Relaxed structures: InS

Films of InS with (010) faces were cut to different thicknesses. Each has the bulk's composition, and bare surfaces. The in-plane lattice was held at the bulk's, and all atoms relaxed.

InS (Pnnm), relaxed in PBE (VASP):
{"group": "Pnnm", "cell": {"a": 4.884, "b": 10.682, "c": 3.997}, "sites": [["In", "4g", 0.121, 0.1206, 0], ["S", "4g", 0.055, 0.6553, 0]]}

The (010) surface of InS (Pnnm), 5.3 Å film, relaxed in PBE (VASP):
4
Lattice="4.8841 0 0 0 3.9968 0 0 0 15.7651" pbc="T T F"
S 2.254 1.998 6.477
In 0.511 0 6.725
In 2.953 1.998 9.04
S 4.696 0 9.288

The (010) surface of InS (Pnnm), 10.7 Å film, relaxed in PBE (VASP):
8
Lattice="4.8841 0 0 0 3.9968 0 0 0 21.106" pbc="T T F"
In 0.639 0 6.643
S 2.386 1.998 6.768
S 4.731 0 9.094
In 3.075 1.998 9.257
In 1.809 1.998 11.849
S 0.153 0 12.012
S 2.498 1.998 14.338
In 4.245 0 14.463

The (010) surface of InS (Pnnm), 16.0 Å film, relaxed in PBE (VASP):
12
Lattice="4.8841 0 0 0 3.9968 0 0 0 26.4468" pbc="T T F"
In 0.552 0 6.611
S 2.294 1.998 6.714
S 4.642 0 9.048
In 3.017 1.998 9.22
In 1.803 1.998 11.814
S 0.225 0 12.232
S 2.668 1.998 14.215
In 4.245 0 14.633
In 0.575 0 17.227
S 2.199 1.998 17.399
S 4.736 0 19.733
In 2.994 1.998 19.835

The (010) surface of InS (Pnnm), 21.4 Å film, relaxed in PBE (VASP):
16
Lattice="4.8841 0 0 0 3.9968 0 0 0 31.7877" pbc="T T F"
In 0.58 0 6.605
S 2.324 1.998 6.711
S 4.674 0 9.041
In 3.051 1.998 9.218
In 1.845 1.998 11.817
S 0.264 0 12.215
S 2.707 1.998 14.221
In 4.287 0 14.609
In 0.597 0 17.179
S 2.177 1.998 17.566
S 4.62 0 19.573
In 3.039 1.998 19.97
In 1.833 1.998 22.57
S 0.21 0 22.746
S 2.561 1.998 25.076
In 4.304 0 25.182
